Relaxed structures: Rb2Se

Biaxial strain was applied to Rb2Se in the (001) plane. Positive strain is tensile. The atoms and the rest of the lattice relaxed, so that the only stress is the imposed one.

Rb2Se (Fm-3m), -1.2% biaxial strain in the (001) plane, relaxed in r2SCAN (VASP):
{"group": "I4/mmm", "cell": {"a": 5.626, "c": 8.13}, "sites": [["Rb", "4d", 0, 0.5, 0.25], ["Se", "2a", 0, 0, 0]]}

Rb2Se (Fm-3m), -1.2% biaxial strain in the (001) plane, relaxed in PBEsol (Quantum ESPRESSO):
{"group": "I4/mmm", "cell": {"a": 5.553, "c": 8.02}, "sites": [["Rb", "4d", 0, 0.5, 0.25], ["Se", "2a", 0, 0, 0]]}

Rb2Se (Fm-3m), -1.2% biaxial strain in the (001) plane, relaxed in PBE (GPAW):
{"group": "I4/mmm", "cell": {"a": 5.665, "c": 8.176}, "sites": [["Rb", "4d", 0, 0.5, 0.25], ["Se", "2a", 0, 0, 0]]}

Rb2Se (Fm-3m), +1.2% biaxial strain in the (001) plane, relaxed in r2SCAN (VASP):
{"group": "I4/mmm", "cell": {"a": 5.762, "c": 7.977}, "sites": [["Rb", "4d", 0, 0.5, 0.25], ["Se", "2a", 0, 0, 0]]}

Rb2Se (Fm-3m), +1.2% biaxial strain in the (001) plane, relaxed in PBEsol (Quantum ESPRESSO):
{"group": "I4/mmm", "cell": {"a": 5.688, "c": 7.88}, "sites": [["Rb", "4d", 0, 0.5, 0.25], ["Se", "2a", 0, 0, 0]]}

Rb2Se (Fm-3m), +1.2% biaxial strain in the (001) plane, relaxed in PBE (GPAW):
{"group": "I4/mmm", "cell": {"a": 5.803, "c": 8.046}, "sites": [["Rb", "4d", 0, 0.5, 0.25], ["Se", "2a", 0, 0, 0]]}

Rb2Se (Fm-3m), +2.4% biaxial strain in the (001) plane, relaxed in r2SCAN (VASP):
{"group": "I4/mmm", "cell": {"a": 5.831, "c": 7.905}, "sites": [["Rb", "4d", 0, 0.5, 0.25], ["Se", "2a", 0, 0, 0]]}

Rb2Se (Fm-3m), +2.4% biaxial strain in the (001) plane, relaxed in PBEsol (Quantum ESPRESSO):
{"group": "I4/mmm", "cell": {"a": 5.755, "c": 7.816}, "sites": [["Rb", "4d", 0, 0.5, 0.25], ["Se", "2a", 0, 0, 0]]}

Rb2Se (Fm-3m), +2.4% biaxial strain in the (001) plane, relaxed in PBE (GPAW):
{"group": "I4/mmm", "cell": {"a": 5.872, "c": 7.987}, "sites": [["Rb", "4d", 0, 0.5, 0.25], ["Se", "2a", 0, 0, 0]]}

Rb2Se (Fm-3m), +2.4% biaxial strain in the (001) plane, other dimensions held, relaxed in r2SCAN (VASP):
{"group": "I4/mmm", "cell": {"a": 5.831, "c": 8.052}, "sites": [["Rb", "4d", 0, 0.5, 0.25], ["Se", "2a", 0, 0, 0]]}

Rb2Se (Fm-3m), +2.4% biaxial strain in the (001) plane, other dimensions held, relaxed in PBEsol (Quantum ESPRESSO):
{"group": "I4/mmm", "cell": {"a": 5.755, "c": 7.948}, "sites": [["Rb", "4d", 0, 0.5, 0.25], ["Se", "2a", 0, 0, 0]]}

Rb2Se (Fm-3m), +2.4% biaxial strain in the (001) plane, other dimensions held, relaxed in PBE (GPAW):
{"group": "I4/mmm", "cell": {"a": 5.872, "c": 8.11}, "sites": [["Rb", "4d", 0, 0.5, 0.25], ["Se", "2a", 0, 0, 0]]}
